Tetragonal Hg2ZnCdTe4 from first principles

Hg2ZnCdTe4 was built from HgZnTe2 (P-4m2; itself made from ZnTe by substitution) by replacing 50% of the Zn by Cd in an ordered pattern.

How was it computed?
We optimised the atoms and lattice with plane-wave PBE in GPAW, keeping the symmetry. We then ran the hybrid HSE06 (VASP) on the result. For comparison we relaxed it with the machine-learned potential SevenNet-l3i5 and r2SCAN (VASP).

Computing times, on virtual CPUs of a shared server
Method | k-points | One run
PBE (GPAW) | 4×4×4 | 4 min on 4 CPUs
r2SCAN (VASP) | 4×4×4 | not given
HSE06 (VASP) | 2×2×2 | not given
SevenNet-l3i5 | n/a | under 1 s on 1 CPU
One run is the wall time to compute the 8-atom cell from scratch, at fixed geometry with those k-points, plus any analysis of its bands, orbitals and charges, which differs between methods.

Spin-orbit coupling is left out of the properties listed below, though the crystal holds Hg and Te.

Where are the atoms?
The crystal is tetragonal (I-42m). Its primitive cell in fractional coordinates:
a, b, c = 6.514, 6.514, 7.973 Å; α, β, γ = 114.11°, 114.11°, 90°
Cd 0 0.5 0
Zn 0.5 0 0
Te 0.6196 0.1196 0.7624
Te 0.1429 0.6429 0.7624
Te 0.8571 0.8804 0.2376
Te 0.3804 0.3571 0.2376
Hg 0.25 0.25 0.5
Hg 0.75 0.75 0.5

Zn has 4 Te at 2.69 Å; Cd has 4 Te at 2.86 Å; Hg has 4 Te at 2.87 Å.

What does the calculation predict?
Property | Method and value
Band gap (eV) | PBE gives 0.00, HSE06 gives 0.65, r2SCAN gives 0.37
Formation energy (eV/atom) | PBE gives −0.326, SevenNet-l3i5 gives −0.320, r2SCAN gives −0.373
Volume per atom (Å³) | PBE gives 34.52, SevenNet-l3i5 gives 34.80, r2SCAN gives 33.55
Bulk modulus (GPa) | PBE gives 36, SevenNet-l3i5 gives 36
Harmonic-mean electron mass (m_e) | r2SCAN gives 0.033
Harmonic-mean hole mass (m_e) | r2SCAN gives 0.08

It has no band gap in PBE.

What is known of its stability?
At 0 K, PBE finds no imaginary vibration at the zone centre.